Relaxed structures: ZrTi5N6

Biaxial strain was applied to ZrTi5N6 in the (001) plane. Positive strain is tensile. Indices refer to the conventional cell of the ordered crystal (C2/m). On the cubic axes of the simpler crystal in which Ti and Zr aren't told apart, (001) is of the type {511}. The atoms and the rest of the lattice relaxed, so that the only stress is the imposed one.

ZrTi5N6 (C2/m), -1% biaxial strain in the (001) plane, relaxed in PBE:
{"group": "C2/m", "cell": {"a": 15.676, "b": 3.021, "c": 5.311, "beta": 109.33}, "sites": [["N", "4i", 0.086, 0.5, 0.9275], ["N", "4i", 0.0891, 0, 0.4128], ["N", "4i", 0.2492, 0.5, 0.7502], ["Ti", "2a", 0, 0, 0], ["Ti", "4i", 0.1685, 0.5, 0.3303], ["Ti", "4i", 0.1696, 0, 0.8405], ["Zr", "2d", 0, 0.5, 0.5]]}

ZrTi5N6 (C2/m), -2% biaxial strain in the (001) plane, relaxed in PBE:
{"group": "C2/m", "cell": {"a": 15.518, "b": 2.99, "c": 5.342, "beta": 109.25}, "sites": [["N", "4i", 0.0857, 0.5, 0.9269], ["N", "4i", 0.0893, 0, 0.4121], ["N", "4i", 0.2489, 0.5, 0.7496], ["Ti", "2a", 0, 0, 0], ["Ti", "4i", 0.1685, 0.5, 0.3284], ["Ti", "4i", 0.1697, 0, 0.8418], ["Zr", "2d", 0, 0.5, 0.5]]}

ZrTi5N6 (C2/m), -3% biaxial strain in the (001) plane, relaxed in PBE:
{"group": "C2/m", "cell": {"a": 15.359, "b": 2.96, "c": 5.381, "beta": 109.24}, "sites": [["N", "4i", 0.0855, 0.5, 0.926], ["N", "4i", 0.0896, 0, 0.4113], ["N", "4i", 0.2485, 0.5, 0.7486], ["Ti", "2a", 0, 0, 0], ["Ti", "4i", 0.1682, 0.5, 0.3255], ["Ti", "4i", 0.17, 0, 0.8436], ["Zr", "2d", 0, 0.5, 0.5]]}

ZrTi5N6 (C2/m), -3% biaxial strain in the (001) plane, other dimensions held, relaxed in PBE:
{"group": "C2/m", "cell": {"a": 15.359, "b": 2.96, "c": 5.267, "beta": 108.9}, "sites": [["N", "4i", 0.0859, 0.5, 0.9275], ["N", "4i", 0.0897, 0, 0.4125], ["N", "4i", 0.2488, 0.5, 0.7496], ["Ti", "2a", 0, 0, 0], ["Ti", "4i", 0.1688, 0.5, 0.3294], ["Ti", "4i", 0.1694, 0, 0.8412], ["Zr", "2d", 0, 0.5, 0.5]]}
